Relaxed structures: GaAlPAs

One point defect at a time was put into GaAlPAs: Al-on-P antisite; Ga-on-As antisite. The perfect cell has 32 atoms. Its lattice was held, and the atoms relaxed.

GaAlPAs (Pmm2), relaxed in r2SCAN (VASP):
{"group": "Pmm2", "cell": {"a": 3.937, "b": 3.937, "c": 5.562}, "sites": [["Al", "1a", 0, 0, 0.9913], ["As", "1c", 0.5, 0, 0.2494], ["Ga", "1d", 0.5, 0.5, 0.5084], ["P", "1b", 0, 0.5, 0.7509]]}

A neutral Al-on-P antisite in GaAlPAs (Pmm2), 32-atom cell, relaxed in r2SCAN (VASP):
{"group": "Fmm2", "cell": {"a": 15.747, "b": 15.748, "c": 11.123}, "sites": [["Al", "4a", 0, 0, 0.0022], ["Al", "8c", 0, 0.121, 0.3753], ["Al", "8c", 0, 0.1383, 0.8824], ["Al", "16e", 0.2486, 0.1252, 0.3797], ["As", "16e", 0.1248, 0.1252, 0.7536], ["As", "16e", 0.1255, 0.1245, 0.2471], ["Ga", "8d", 0.1206, 0, 0.6243], ["Ga", "8d", 0.1354, 0, 0.1128], ["Ga", "16e", 0.1258, 0.249, 0.6212], ["P", "4a", 0, 0, 0.4997], ["P", "8b", 0.25, 0.25, 0.4995], ["P", "8c", 0, 0.2409, 0.5027], ["P", "8d", 0.2409, 0, 0.4987]]}

A neutral Al-on-P antisite in GaAlPAs (Pmm2), 32-atom cell, relaxed in PBEsol (VASP):
{"group": "Fmm2", "cell": {"a": 15.733, "b": 15.743, "c": 11.116}, "sites": [["Al", "4a", 0, 0, 0.0022], ["Al", "8c", 0, 0.121, 0.3752], ["Al", "8c", 0, 0.1382, 0.883], ["Al", "16e", 0.2485, 0.1252, 0.3799], ["As", "16e", 0.1247, 0.1252, 0.7534], ["As", "16e", 0.1256, 0.1245, 0.2463], ["Ga", "8d", 0.1203, 0, 0.6245], ["Ga", "8d", 0.1357, 0, 0.1129], ["Ga", "16e", 0.1259, 0.2488, 0.621], ["P", "4a", 0, 0, 0.4999], ["P", "8b", 0.25, 0.25, 0.4998], ["P", "8c", 0, 0.2406, 0.5034], ["P", "8d", 0.2405, 0, 0.499]]}

A neutral Ga-on-As antisite in GaAlPAs (Pmm2), 32-atom cell, spin-polarized, relaxed in r2SCAN (VASP):
{"group": "Fmm2", "cell": {"a": 15.747, "b": 15.748, "c": 11.123}, "sites": [["Al", "8d", 0.1178, 0, 0.394], ["Al", "8d", 0.1287, 0, 0.878], ["Al", "16e", 0.125, 0.2483, 0.3772], ["As", "4a", 0, 0, 0.7523], ["As", "8b", 0.25, 0.25, 0.2494], ["As", "8c", 0, 0.2476, 0.2491], ["As", "8d", 0.2404, 0, 0.2508], ["Ga", "4a", 0, 0, 0.2359], ["Ga", "8c", 0, 0.1241, 0.1144], ["Ga", "8c", 0, 0.1261, 0.6258], ["Ga", "16e", 0.2474, 0.1253, 0.1209], ["P", "16e", 0.1249, 0.1265, 0.5049], ["P", "16e", 0.1261, 0.1266, 0.9942]]}

A neutral Ga-on-As antisite in GaAlPAs (Pmm2), 32-atom cell, spin-polarized, relaxed in PBEsol (VASP):
{"group": "Fmm2", "cell": {"a": 15.733, "b": 15.743, "c": 11.116}, "sites": [["Al", "8d", 0.1159, 0, 0.3941], ["Al", "8d", 0.1293, 0, 0.8778], ["Al", "16e", 0.1251, 0.2479, 0.3775], ["As", "4a", 0, 0, 0.7523], ["As", "8b", 0.25, 0.25, 0.2489], ["As", "8c", 0, 0.247, 0.2488], ["As", "8d", 0.2393, 0, 0.251], ["Ga", "4a", 0, 0, 0.2343], ["Ga", "8c", 0, 0.1243, 0.1133], ["Ga", "8c", 0, 0.1262, 0.6262], ["Ga", "16e", 0.2474, 0.125, 0.1208], ["P", "16e", 0.1248, 0.1264, 0.5058], ["P", "16e", 0.1262, 0.1267, 0.9943]]}
